Relaxed structures: Hf3N4

In Hf3N4, one N atom in 16 was replaced by C or O. All runs used one cell of 28 atoms, in which the atoms and the lattice relaxed.

Hf3N4 (I-43d), relaxed in PBE (VASP):
{"group": "I-43d", "cell": {"a": 6.711}, "sites": [["Hf", "12a", 0, 0.25, 0.375], ["N", "16c", 0.0667, 0.0667, 0.0667]]}

C substituting for N in Hf3N4 (I-43d), 1 in 16, relaxed in PBE (VASP):
{"group": "R3", "cell": {"a": 9.495, "c": 11.663}, "sites": [["C", "3a", 0, 0, 0.572], ["Hf", "9b", 0.0412, 0.8327, 0.2077], ["Hf", "9b", 0.0416, 0.2082, 0.9581], ["Hf", "9b", 0.042, 0.8343, 0.7078], ["Hf", "9b", 0.0425, 0.2084, 0.4577], ["N", "3a", 0, 0, 0.0667], ["N", "3a", 0, 0, 0.3148], ["N", "3a", 0, 0, 0.8197], ["N", "9b", 0.1215, 0.3778, 0.8114], ["N", "9b", 0.1217, 0.3778, 0.3105], ["N", "9b", 0.1218, 0.7436, 0.5616], ["N", "9b", 0.1224, 0.744, 0.0606]]}

O substituting for N in Hf3N4 (I-43d), 1 in 16, relaxed in PBE (VASP):
{"group": "R3", "cell": {"a": 9.464, "c": 11.741}, "sites": [["Hf", "9b", 0.0434, 0.2086, 0.959], ["Hf", "9b", 0.044, 0.8341, 0.2092], ["Hf", "9b", 0.0444, 0.2133, 0.4555], ["Hf", "9b", 0.0459, 0.8311, 0.7123], ["N", "3a", 0, 0, 0.0642], ["N", "3a", 0, 0, 0.3156], ["N", "3a", 0, 0, 0.8113], ["N", "9b", 0.1217, 0.7447, 0.562], ["N", "9b", 0.1219, 0.3795, 0.8131], ["N", "9b", 0.1224, 0.7442, 0.0623], ["N", "9b", 0.1264, 0.3837, 0.312], ["O", "3a", 0, 0, 0.5525]]}
